Computed properties of Zn5Pb (R32)

This crystal was derived from Zn5Sn (R32; itself made from Au5Sn by substitution) by replacing Sn by Pb.

How was it computed?
PBE: plane-wave DFT (VASP), gave the structure
PET-OMAD-S: machine-learned potential, relaxed for itself

Computing times, on virtual CPUs of a shared server
Method | k-points | One run
PBE (VASP) | 9×9×9 | 3.1 min on 4 CPUs
PET-OMAD-S | n/a | under 1 s on 1 CPU
One run is the wall time to compute the 6-atom cell from scratch, at fixed geometry with those k-points, plus any analysis of its bands, orbitals and charges, which differs between methods.

A machine-learned potential finds that this structure, once disturbed, distorts and gains at least 52 meV per atom. The density of states is a broadened average over interpolated bands, and can be 20% or more from the value at the Fermi level itself.

Where are the atoms?
data_Zn5Pb
_symmetry_space_group_name_H-M 'R32'
_symmetry_Int_Tables_number 155
_cell_length_a 4.689
_cell_length_b 4.689
_cell_length_c 18.578
_cell_angle_alpha 90
_cell_angle_beta 90
_cell_angle_gamma 120
loop_
_atom_site_label
_atom_site_fract_x
_atom_site_fract_y
_atom_site_fract_z
Zn1 0 0 0.2839
Zn2 0 0.6741 0.5
Pb1 0 0 0

What does the calculation predict?
Property | Method and value
Formation energy (eV/atom) | PBE gives 0.146, PET-OMAD-S gives 0.147
Volume per atom (Å³) | PBE gives 19.65, PET-OMAD-S gives 18.18
Density of states at E_F (states/eV per atom) | PBE gives 0.27

It has no band gap in PBE, and the states at the Fermi level are mainly Zn p and Zn s.

What is known of its stability?
At 0 K, PET-OMAD-S finds almost no stiffness against one strain. In PBE it is unstable against its elements.